Tetragonal Nb5IrRh4 from first principles

The starting structure is a calculated one from the Alexandria database (agm003646933).

Method
r2SCAN: meta-GGA DFT (our DFT code), gave the structure
HSE06: hybrid DFT (our DFT code), at the r2SCAN geometry
PBEsol: plane-wave DFT (our DFT code), relaxed for itself
SevenNet-0: machine-learned potential, relaxed for itself

Computing times, on virtual CPUs of a shared AMD EPYC server
Method | k-points | One run
r2SCAN (our DFT code) | 12×12×2 | 72 s on 1 CPU
r2SCAN (VASP) | 12×12×2 | not given
PBEsol (our DFT code) | 12×12×2 | 55 s on 1 CPU
r2SCAN+D3(BJ)-ATM (our DFT code) | 12×12×2 | 48 s on 1 CPU
HSE06 (our DFT code) | 11×11×2 | 51 s on 8 CPUs
SevenNet-0 | n/a | under 1 s on 1 CPU
One run is the wall time to compute the 10-atom cell from scratch, at fixed geometry with those k-points, plus any analysis of its bands, orbitals and charges, which differs between methods.

HSE06 tends to make a metal's bands too wide and its moments too large, so a GGA is often nearer to measurement. The density of states is a broadened average over interpolated bands, and can be 20% or more from the value at the Fermi level itself.

Structure
Tetragonal, P4/mmm (No. 123), with a = 2.851 Å, c = 19.280 Å
Nb 1a (0, 0, 0), 2g (0, 0, 0.1995), 2g (0, 0, 0.3998)
Rh 2h (1/2, 1/2, 0.1000), 2h (1/2, 1/2, 0.2990)
Ir 1d (1/2, 1/2, 1/2)

Stability
At 0 K, PBEsol finds no imaginary vibration at the zone centre.

Properties
Formation energy (eV/atom): r2SCAN gives −0.483, PBEsol gives −0.452, SevenNet-0 gives −0.401
Volume per atom (Å³): r2SCAN gives 15.67, PBEsol gives 15.38, SevenNet-0 gives 16.13
Bulk modulus (GPa): PBEsol gives 251, SevenNet-0 gives 228
Density of states at E_F (states/eV per atom): r2SCAN gives 0.79, HSE06 gives 0.68, PBEsol gives 0.81
Shear modulus (GPa): PBEsol gives 93, SevenNet-0 gives 43
Debye temperature from elasticity (K): PBEsol gives 382, SevenNet-0 gives 265
Highest phonon at Γ (cm⁻¹): PBEsol gives 226, SevenNet-0 gives 182

It has no band gap in r2SCAN, and the states at the Fermi level are mainly Nb d and Rh d. It has none in HSE06 either.